Tetragonal Li6VBr7Cl from first principles

Li6VBr7Cl was built from Li6VCl8 (Fm-3m) by replacing 87.5% of the Cl by Br in an ordered pattern.

Method
We optimised the atoms and lattice with plane-wave r2SCAN in VASP, keeping the symmetry. For comparison we relaxed it with LDA (VASP) and the machine-learned potential PET-OMat-S.

Computing times, on virtual CPUs of a shared server
Method | k-points | One run
r2SCAN (VASP) | 5×5×5 | not given
r2SCAN (GPAW) | 5×5×5 | 14 min on 8 CPUs
LDA (VASP) | 5×5×5 | not given
rSCAN (VASP) | 5×5×5 | not given
PET-OMat-S | n/a | under 1 s on 1 CPU
One run is the wall time to compute the 15-atom cell from scratch, at fixed geometry with those k-points, plus any analysis of its bands, orbitals and charges, which differs between methods.

The formation energy's elemental references include the Br2 molecule. The spins were started parallel, and another order may lie lower.

Structure
The crystal is tetragonal (I4mm). Its primitive cell in extended XYZ format, in Å:
15
Lattice="0 5.4011 5.4011 5.456 0 5.4011 5.456 5.4011 0" pbc="T T T"
Li 2.735 2.753 5.401
Li 2.735 5.401 8.049
Li 0.005 2.701 2.701
Li 5.461 8.102 8.102
Li 2.735 5.401 2.753
Li 2.735 8.049 5.401
Br 5.465 8.156 5.401
Br 2.736 2.701 2.701
Br 8.192 8.102 8.102
Br 5.465 2.646 5.401
Br 8.284 5.401 5.401
Br 5.465 5.401 8.156
Br 5.465 5.401 2.646
Cl 2.528 5.401 5.401
V 0.012 5.401 5.401

Properties
Band gap (eV): r2SCAN gives 2.40, LDA gives 1.01
Formation energy (eV/atom): r2SCAN gives −1.790, LDA gives −1.672, PET-OMat-S gives −1.558
Spin moment per atom (μB): r2SCAN gives 0.20, LDA gives 0.20
Volume per atom (Å³): r2SCAN gives 21.22, LDA gives 19.43, PET-OMat-S gives 21.83

In r2SCAN the valence edge is mainly V d; the conduction edge is mainly V d.

Stability
At 0 K, PET-OMat-S finds no imaginary vibration at the zone centre. Its r2SCAN energy of mixing from Li6VCl8 and Li6VBr8 in the Fm-3m structure is +4 meV/atom.